Tetragonal Ga2Sn2Bi from first principles

The starting structure is a calculated one from the Alexandria database (agm002922019).

Method
Structure relaxed by r2SCAN in the program VASP. Relaxed separately: PBEsol (VASP) and the machine-learned potential PET-OMat-S.

Computing times, on virtual CPUs of a shared Intel Xeon server
Method | k-points | One run
r2SCAN (VASP) | 9×9×9 | not given
r2SCAN (GPAW) | 9×9×9 | 9.3 min on 4 CPUs
PBEsol (VASP) | 9×9×9 | not given
r2SCAN (VASP, second run) | 9×9×9 | not given
TM (VASP) | 9×9×9 | not given
PET-OMat-S | n/a | under 1 s on 1 CPU
One run is the wall time to compute the 5-atom cell from scratch, at fixed geometry with those k-points, plus any analysis of its bands, orbitals and charges, which differs between methods.

The density of states is a broadened average over interpolated bands, and can be 20% or more from the value at the Fermi level itself.

Structure
Tetragonal, I4/mmm (No. 139), with a = 3.922 Å, c = 16.325 Å
Ga 4d (0, 1/2, 1/4)
Sn 4e (0, 0, 0.3848)
Bi 2a (0, 0, 0)

Properties
Formation energy (eV/atom): r2SCAN gives 0.186, PBEsol gives 0.056, PET-OMat-S gives 0.091
Volume per atom (Å³): r2SCAN gives 25.11, PBEsol gives 24.53, PET-OMat-S gives 25.94
Bulk modulus (GPa): PBEsol gives 55
Density of states at E_F (states/eV per atom): r2SCAN gives 0.56, PBEsol gives 0.54
Highest phonon at Γ (cm⁻¹): PBEsol gives 163, PET-OMat-S gives 138

It has no band gap in r2SCAN, and the states at the Fermi level are mainly Bi p, Sn p and Ga p.

Stability
At 0 K, PBEsol finds no imaginary vibration at the zone centre, though PET-OMat-S finds almost no stiffness against one strain. In r2SCAN it is unstable against its elements.